Trigonal In5P3As2 from first principles

In5P3As2 was modelled from Ga5P3As2 (R3m; itself made from GaP by substitution) by replacing Ga by In.

How was it computed?
The geometry is from PBE (VASP, 450 eV cutoff) under symmetry constraints. Single-point runs followed with the hybrid HSEsol (our DFT code).

Computing times, on virtual CPUs of a shared Intel Xeon (Granite Rapids) server
Method | k-points | One run
PBE (VASP) | 7×7×7 | not given
r2SCAN+D4 (our DFT code) | 7×7×7 | 3.1 min on 1 CPU
HSEsol (our DFT code) | 4×4×4 | 7.5 min on 2 CPUs
One run is the wall time to compute the 10-atom cell from scratch, at fixed geometry with those k-points, plus any analysis of its bands, orbitals and charges, which differs between methods.

The formation energy's elemental references include orthorhombic P.

Where are the atoms?
The crystal is trigonal (R3m). Its primitive cell in JSON:
{"lattice_angstrom": [[-2.139, -3.7048, 0.0], [-4.2779, 0.0, 0.0], [2.139, 1.2349, -17.4695]], "species": ["P", "P", "P", "In", "In", "In", "In", "In", "As", "As"], "fractional": [[0.5499, 0.5499, 0.6497], [0.7492, 0.7492, 0.2475], [0.3507, 0.3507, 0.052], [0.0015, 0.0015, 0.0046], [0.5992, 0.5992, 0.7976], [0.2008, 0.2008, 0.6023], [0.7984, 0.7984, 0.3952], [0.4, 0.4, 0.2], [0.9506, 0.9506, 0.8517], [0.1498, 0.1498, 0.4493]]}

What does the calculation predict?
Method | Band gap (eV) | Formation energy (eV/atom) | Volume per atom (Å³)
PBE | 0.00 | −0.229 | 27.69
HSEsol | 0.55 | n/a | n/a

It has no band gap in PBE. r2SCAN+D4 in our DFT code disagrees on the formation energy, giving −0.366 eV/atom. LDA in our DFT code disagrees on the volume per atom, giving 25.74 Å³.

What has been measured?
The measured band gap is 0.9263 eV at 4 K (Merritt et al., 2014; on samples of about this composition whose sites are disordered), while HSEsol gives 0.55 eV.

What is known of its stability?
At 0 K, PBE in our DFT code finds no imaginary vibration at the zone centre.